Relaxed structures: Mg2Cd2ZnTe5

In Mg2Cd2ZnTe5, every Cd atom was replaced by Be or Hg. Each began in the structure of Mg2Cd2ZnTe5, and the atoms and the lattice relaxed within its symmetry.

Mg2Be2ZnTe5 (R3m), unstable to distortion according to a learned potential, relaxed in PBEsol (VASP):
{"group": "R3m", "cell": {"a": 3.939, "c": 49.812}, "sites": [["Be", "3a", 0, 0, 0.2003], ["Be", "3a", 0, 0, 0.9998], ["Mg", "3a", 0, 0, 0.6003], ["Mg", "3a", 0, 0, 0.8006], ["Te", "3a", 0, 0, 0.0976], ["Te", "3a", 0, 0, 0.3049], ["Te", "3a", 0, 0, 0.5049], ["Te", "3a", 0, 0, 0.697], ["Te", "3a", 0, 0, 0.8967], ["Zn", "3a", 0, 0, 0.3979]]}

Mg2Hg2ZnTe5 (R3m), unstable to distortion according to a learned potential, relaxed in r2SCAN (VASP):
{"group": "R3m", "cell": {"a": 4.222, "c": 52.134}, "sites": [["Hg", "3a", 0, 0, 0.8008], ["Hg", "3a", 0, 0, 0.998], ["Mg", "3a", 0, 0, 0.2021], ["Mg", "3a", 0, 0, 0.3993], ["Te", "3a", 0, 0, 0.0986], ["Te", "3a", 0, 0, 0.2958], ["Te", "3a", 0, 0, 0.5029], ["Te", "3a", 0, 0, 0.7007], ["Te", "3a", 0, 0, 0.9016], ["Zn", "3a", 0, 0, 0.6002]]}

Mg2Hg2ZnTe5 (R3m), unstable to distortion according to a learned potential, relaxed in PBEsol (VASP):
{"group": "R3m", "cell": {"a": 4.167, "c": 51.767}, "sites": [["Hg", "3a", 0, 0, 0.0022], ["Hg", "3a", 0, 0, 0.1992], ["Mg", "3a", 0, 0, 0.6006], ["Mg", "3a", 0, 0, 0.7979], ["Te", "3a", 0, 0, 0.0978], ["Te", "3a", 0, 0, 0.2999], ["Te", "3a", 0, 0, 0.4973], ["Te", "3a", 0, 0, 0.704], ["Te", "3a", 0, 0, 0.901], ["Zn", "3a", 0, 0, 0.4001]]}
